Relaxed structures: Ga2Al2SbPAs2

The P and As atoms of Ga2Al2SbPAs2 were arranged in different patterns on the sites that they share. All patterns used one cell of 16 atoms with 6 of these sites, and the atoms and the lattice relaxed.

Ga2Al2SbPAs2 (C2), relaxed in r2SCAN (VASP):
{"group": "C2", "cell": {"a": 8.119, "b": 11.459, "c": 5.743, "beta": 134.98}, "sites": [["Al", "4c", 0.2302, 0.4931, 0.4736], ["As", "2a", 0, 0.6252, 0], ["As", "2b", 0, 0.8759, 0.5], ["Ga", "4c", 0.2448, 0.7564, 0.0124], ["P", "2b", 0, 0.3753, 0.5], ["Sb", "2a", 0, 0.1248, 0]]}

Ga2Al2SbPAs2 (C2), relaxed in PBEsol (VASP):
{"group": "C2", "cell": {"a": 8.112, "b": 11.442, "c": 5.737, "beta": 134.99}, "sites": [["Al", "4c", 0.2437, 0.9929, 0.514], ["As", "2a", 0, 0.8756, 0], ["As", "2b", 0, 0.1258, 0.5], ["Ga", "4c", 0.2323, 0.2565, 0.9773], ["P", "2a", 0, 0.3747, 0], ["Sb", "2b", 0, 0.625, 0.5]]}

Ga2Al2SbPAs2 (Ama2), relaxed in PBEsol (VASP):
{"group": "Ama2", "cell": {"a": 8.113, "b": 8.112, "c": 11.447}, "sites": [["Al", "4b", 0.25, 0.0128, 0.5098], ["Al", "4b", 0.25, 0.4863, 0.5043], ["As", "4a", 0, 0, 0.125], ["As", "4b", 0.25, 0.2489, 0.3742], ["Ga", "8c", 0.0113, 0.2554, 0.2434], ["P", "4a", 0, 0, 0.6249], ["Sb", "4b", 0.25, 0.2505, 0.875]]}

Ga2Al2SbPAs2 (Aem2), relaxed in PBEsol (VASP):
{"group": "Aem2", "cell": {"a": 8.115, "b": 8.11, "c": 11.446}, "sites": [["Al", "8d", 0.2573, 0.0132, 0.5071], ["As", "4a", 0, 0, 0.1245], ["As", "4c", 0.2555, 0.25, 0.3742], ["Ga", "4c", 0.013, 0.25, 0.2476], ["Ga", "4c", 0.4902, 0.25, 0.2395], ["P", "4b", 0.5, 0, 0.1252], ["Sb", "4c", 0.2523, 0.25, 0.875]]}
